Relaxed structures: Ta2Sn2S7Se

In Ta2Sn2S7Se at 1 GPa, every Ta atom was replaced by V, Nb or Mo. Each began in the structure of Ta2Sn2S7Se, and the atoms and the lattice relaxed at 1 GPa within its symmetry.

Ta2Sn2S7Se (P3m1), at 1 GPa, relaxed in rVV10:
{"group": "P3m1", "cell": {"a": 3.579, "c": 23.359}, "sites": [["S", "1b", "1/3", "2/3", 0.0662], ["S", "1b", "1/3", "2/3", 0.3199], ["S", "1b", "1/3", "2/3", 0.5629], ["S", "1c", "2/3", "1/3", 0.1881], ["S", "1c", "2/3", "1/3", 0.4381], ["S", "1c", "2/3", "1/3", 0.6806], ["S", "1c", "2/3", "1/3", 0.9342], ["Se", "1b", "1/3", "2/3", 0.8131], ["Sn", "1a", 0, 0, 0.0004], ["Sn", "1a", 0, 0, 0.254], ["Ta", "1a", 0, 0, 0.5004], ["Ta", "1a", 0, 0, 0.7422]]}

V2Sn2S7Se (P3m1), at 1 GPa, spin-polarized, relaxed in rVV10:
{"group": "P3m1", "cell": {"a": 3.552, "c": 22.825}, "sites": [["S", "1b", "1/3", "2/3", 0.0653], ["S", "1b", "1/3", "2/3", 0.326], ["S", "1b", "1/3", "2/3", 0.5623], ["S", "1c", "2/3", "1/3", 0.1905], ["S", "1c", "2/3", "1/3", 0.4462], ["S", "1c", "2/3", "1/3", 0.6804], ["S", "1c", "2/3", "1/3", 0.9296], ["Se", "1b", "1/3", "2/3", 0.8043], ["Sn", "1a", 0, 0, 0.2584], ["Sn", "1a", 0, 0, 0.9976], ["V", "1a", 0, 0, 0.504], ["V", "1a", 0, 0, 0.7355]]}

Nb2Sn2S7Se (P3m1), at 1 GPa, relaxed in rVV10:
{"group": "P3m1", "cell": {"a": 3.583, "c": 23.281}, "sites": [["Nb", "1a", 0, 0, 0.5003], ["Nb", "1a", 0, 0, 0.7421], ["S", "1b", "1/3", "2/3", 0.0662], ["S", "1b", "1/3", "2/3", 0.3202], ["S", "1b", "1/3", "2/3", 0.5634], ["S", "1c", "2/3", "1/3", 0.1882], ["S", "1c", "2/3", "1/3", 0.4373], ["S", "1c", "2/3", "1/3", 0.68], ["S", "1c", "2/3", "1/3", 0.9339], ["Se", "1b", "1/3", "2/3", 0.8137], ["Sn", "1a", 0, 0, 0.0003], ["Sn", "1a", 0, 0, 0.2543]]}

Mo2Sn2S7Se (P3m1), at 1 GPa, relaxed in rVV10:
{"group": "P3m1", "cell": {"a": 3.534, "c": 23.122}, "sites": [["Mo", "1a", 0, 0, 0.5027], ["Mo", "1a", 0, 0, 0.7383], ["S", "1b", "1/3", "2/3", 0.0655], ["S", "1b", "1/3", "2/3", 0.3243], ["S", "1b", "1/3", "2/3", 0.5646], ["S", "1c", "2/3", "1/3", 0.1898], ["S", "1c", "2/3", "1/3", 0.441], ["S", "1c", "2/3", "1/3", 0.6779], ["S", "1c", "2/3", "1/3", 0.9309], ["Se", "1b", "1/3", "2/3", 0.8094], ["Sn", "1a", 0, 0, 0.2572], ["Sn", "1a", 0, 0, 0.9984]]}
